Orthorhombic NaLiCr2F8 from first principles

This crystal was built from LiCrF4 (P2/m; itself made from NiF2 by substitution) by replacing 50% of the Li by Na in an ordered pattern.

Method
We optimised the atoms and lattice with plane-wave PBEsol in our DFT code, keeping the symmetry. We then ran the hybrid HSEsol (our DFT code) and PBE+U (VASP; U = 3.5 eV on Cr d) on the result.

Computing times, on virtual CPUs of a shared Intel Xeon (Granite Rapids) server
Method | k-points | One run
PBEsol (our DFT code) | 6×6×6 | 2 min on 1 CPU
PBE+U (VASP) | 6×6×6 | not given
r2SCAN (our DFT code) | 6×6×6 | 2.5 min on 2 CPUs
HSEsol (our DFT code) | 3×3×3 | 2.4 min on 2 CPUs
One run is the wall time to compute the 12-atom cell from scratch, at fixed geometry with those k-points, plus any analysis of its bands, orbitals and charges, which differs between methods.

Bulk NaLiCr2F8 was computed with parallel spins. At its relaxed geometry under PBEsol, the lower of two antiparallel starts ends within 15 meV per magnetic atom, so the true order is left open.

Structure
The crystal is orthorhombic (Immm). Its primitive cell in extended XYZ format, in Å:
12
Lattice="-4.847 -3.0273 0.206 4.847 -3.0273 -0.206 -0.2078 3.0273 4.847" pbc="T T T"
Na -2.527 -1.514 2.526
Li 2.32 -1.514 2.32
F 1.319 -0.109 1.319
F 1.319 -2.919 1.319
F 0.665 1.514 3.975
F 0.655 -1.514 3.984
F 3.32 -0.109 3.322
F -1.527 0.109 3.528
F -0.872 -1.514 0.872
F -0.863 -4.541 0.863
Cr 0 -0.017 0
Cr 0 -3.01 0

Stability
At 0 K, PBEsol finds no imaginary vibration at the zone centre. Its PBEsol energy of mixing from LiCrF4 and NaCrF4 in the P2/m structure is +9 meV/atom.

Properties
Band gap (eV): PBEsol gives 1.37, HSEsol gives 4.89, PBE+U gives 3.28
Formation energy (eV/atom): PBEsol gives −2.691
Spin moment per atom (μB): PBEsol gives 0.50, HSEsol gives 0.50, PBE+U gives 0.50
Volume per atom (Å³): PBEsol gives 11.83
Bulk modulus (GPa): PBEsol gives 48
Harmonic-mean hole mass (m_e): PBE+U gives 4.79

In PBEsol the valence edge is mainly Cr d; the conduction edge is mainly Cr d.